Relaxed structures: TaGeSb

In TaGeSb, every Sb atom was replaced by As or Bi. Each began in the structure of TaGeSb, and the atoms and the lattice relaxed within its symmetry.

TaGeSb (P4/nmm), relaxed in PBEsol (VASP):
{"group": "P4/nmm", "origin": 2, "cell": {"a": 3.716, "c": 8.134}, "sites": [["Ge", "2a", 0.25, 0.75, 0], ["Sb", "2c", 0.25, 0.25, 0.3861], ["Ta", "2c", 0.25, 0.25, 0.7543]]}

TaGeAs (P4/nmm), relaxed in PBEsol (VASP):
{"group": "P4/nmm", "origin": 2, "cell": {"a": 3.563, "c": 7.868}, "sites": [["As", "2c", 0.25, 0.25, 0.3911], ["Ge", "2a", 0.25, 0.75, 0], ["Ta", "2c", 0.25, 0.25, 0.7383]]}

TaGeBi (P4/nmm), relaxed in PBEsol (VASP):
{"group": "P4/nmm", "origin": 2, "cell": {"a": 3.797, "c": 8.307}, "sites": [["Bi", "2c", 0.25, 0.25, 0.3791], ["Ge", "2a", 0.25, 0.75, 0], ["Ta", "2c", 0.25, 0.25, 0.7644]]}

TaGeBi (P4/nmm), held on the lattice of TaGeSb, relaxed in r2SCAN (VASP):
{"group": "P4/nmm", "origin": 2, "cell": {"a": 3.743, "c": 8.169}, "sites": [["Bi", "2c", 0.25, 0.25, 0.3803], ["Ge", "2a", 0.25, 0.75, 0], ["Ta", "2c", 0.25, 0.25, 0.7628]]}

TaGeBi (P4/nmm), held on the lattice of TaGeSb, relaxed in PBEsol (VASP):
{"group": "P4/nmm", "origin": 2, "cell": {"a": 3.716, "c": 8.134}, "sites": [["Bi", "2c", 0.25, 0.25, 0.3807], ["Ge", "2a", 0.25, 0.75, 0], ["Ta", "2c", 0.25, 0.25, 0.7624]]}
